Relaxed structures: Sc4Al3N7

Biaxial strain was applied to Sc4Al3N7 in the (0001) plane. Positive strain is tensile. Indices refer to the conventional cell of the ordered crystal (R-3m). On the cubic axes of the simpler crystal in which Al and Sc aren't told apart, (0001) is of the type {111}. The atoms and the rest of the lattice relaxed, so that the only stress is the imposed one.

Sc4Al3N7 (R-3m), -2% biaxial strain in the (0001) plane, relaxed in r2SCAN (VASP):
{"group": "R-3m", "cell": {"a": 2.997, "c": 52.656}, "sites": [["Al", "3a", 0, 0, 0], ["Al", "6c", 0, 0, 0.1446], ["N", "3b", 0, 0, 0.5], ["N", "6c", 0, 0, 0.0724], ["N", "6c", 0, 0, 0.21], ["N", "6c", 0, 0, 0.3548], ["Sc", "6c", 0, 0, 0.2864], ["Sc", "6c", 0, 0, 0.4311]]}

Sc4Al3N7 (R-3m), -2% biaxial strain in the (0001) plane, relaxed in PBEsol (VASP):
{"group": "R-3m", "cell": {"a": 2.987, "c": 52.422}, "sites": [["Al", "3a", 0, 0, 0], ["Al", "6c", 0, 0, 0.1445], ["N", "3b", 0, 0, 0.5], ["N", "6c", 0, 0, 0.0723], ["N", "6c", 0, 0, 0.2103], ["N", "6c", 0, 0, 0.3549], ["Sc", "6c", 0, 0, 0.2864], ["Sc", "6c", 0, 0, 0.4309]]}

Sc4Al3N7 (R-3m), -1% biaxial strain in the (0001) plane, relaxed in r2SCAN (VASP):
{"group": "R-3m", "cell": {"a": 3.027, "c": 52.476}, "sites": [["Al", "3a", 0, 0, 0], ["Al", "6c", 0, 0, 0.1446], ["N", "3b", 0, 0, 0.5], ["N", "6c", 0, 0, 0.0723], ["N", "6c", 0, 0, 0.2101], ["N", "6c", 0, 0, 0.3548], ["Sc", "6c", 0, 0, 0.2864], ["Sc", "6c", 0, 0, 0.4311]]}

Sc4Al3N7 (R-3m), -1% biaxial strain in the (0001) plane, relaxed in PBEsol (VASP):
{"group": "R-3m", "cell": {"a": 3.017, "c": 52.225}, "sites": [["Al", "3a", 0, 0, 0], ["Al", "6c", 0, 0, 0.1444], ["N", "3b", 0, 0, 0.5], ["N", "6c", 0, 0, 0.0722], ["N", "6c", 0, 0, 0.2104], ["N", "6c", 0, 0, 0.355], ["Sc", "6c", 0, 0, 0.2864], ["Sc", "6c", 0, 0, 0.4309]]}

Sc4Al3N7 (R-3m), +1% biaxial strain in the (0001) plane, relaxed in r2SCAN (VASP):
{"group": "R-3m", "cell": {"a": 3.088, "c": 52.121}, "sites": [["Al", "3a", 0, 0, 0], ["Al", "6c", 0, 0, 0.1445], ["N", "3b", 0, 0, 0.5], ["N", "6c", 0, 0, 0.0723], ["N", "6c", 0, 0, 0.2103], ["N", "6c", 0, 0, 0.3549], ["Sc", "6c", 0, 0, 0.2864], ["Sc", "6c", 0, 0, 0.431]]}

Sc4Al3N7 (R-3m), +1% biaxial strain in the (0001) plane, relaxed in PBEsol (VASP):
{"group": "R-3m", "cell": {"a": 3.078, "c": 51.836}, "sites": [["Al", "3a", 0, 0, 0], ["Al", "6c", 0, 0, 0.1443], ["N", "3b", 0, 0, 0.5], ["N", "6c", 0, 0, 0.0722], ["N", "6c", 0, 0, 0.2106], ["N", "6c", 0, 0, 0.355], ["Sc", "6c", 0, 0, 0.2864], ["Sc", "6c", 0, 0, 0.4308]]}

Sc4Al3N7 (R-3m), +2% biaxial strain in the (0001) plane, relaxed in r2SCAN (VASP):
{"group": "R-3m", "cell": {"a": 3.119, "c": 51.944}, "sites": [["Al", "3a", 0, 0, 0], ["Al", "6c", 0, 0, 0.1445], ["N", "3b", 0, 0, 0.5], ["N", "6c", 0, 0, 0.0723], ["N", "6c", 0, 0, 0.2104], ["N", "6c", 0, 0, 0.3549], ["Sc", "6c", 0, 0, 0.2864], ["Sc", "6c", 0, 0, 0.431]]}

Sc4Al3N7 (R-3m), +2% biaxial strain in the (0001) plane, relaxed in PBEsol (VASP):
{"group": "R-3m", "cell": {"a": 3.109, "c": 51.642}, "sites": [["Al", "3a", 0, 0, 0], ["Al", "6c", 0, 0, 0.1443], ["N", "3b", 0, 0, 0.5], ["N", "6c", 0, 0, 0.0722], ["N", "6c", 0, 0, 0.2107], ["N", "6c", 0, 0, 0.3551], ["Sc", "6c", 0, 0, 0.2864], ["Sc", "6c", 0, 0, 0.4308]]}

Sc4Al3N7 (R-3m), +2% biaxial strain in the (0001) plane, other dimensions held, relaxed in r2SCAN (VASP):
{"group": "R-3m", "cell": {"a": 3.119, "c": 52.298}, "sites": [["Al", "3a", 0, 0, 0], ["Al", "6c", 0, 0, 0.1445], ["N", "3b", 0, 0, 0.5], ["N", "6c", 0, 0, 0.0723], ["N", "6c", 0, 0, 0.2104], ["N", "6c", 0, 0, 0.3549], ["Sc", "6c", 0, 0, 0.2864], ["Sc", "6c", 0, 0, 0.4309]]}

Sc4Al3N7 (R-3m), +2% biaxial strain in the (0001) plane, other dimensions held, relaxed in PBEsol (VASP):
{"group": "R-3m", "cell": {"a": 3.109, "c": 52.03}, "sites": [["Al", "3a", 0, 0, 0], ["Al", "6c", 0, 0, 0.1443], ["N", "3b", 0, 0, 0.5], ["N", "6c", 0, 0, 0.0722], ["N", "6c", 0, 0, 0.2107], ["N", "6c", 0, 0, 0.3551], ["Sc", "6c", 0, 0, 0.2864], ["Sc", "6c", 0, 0, 0.4308]]}
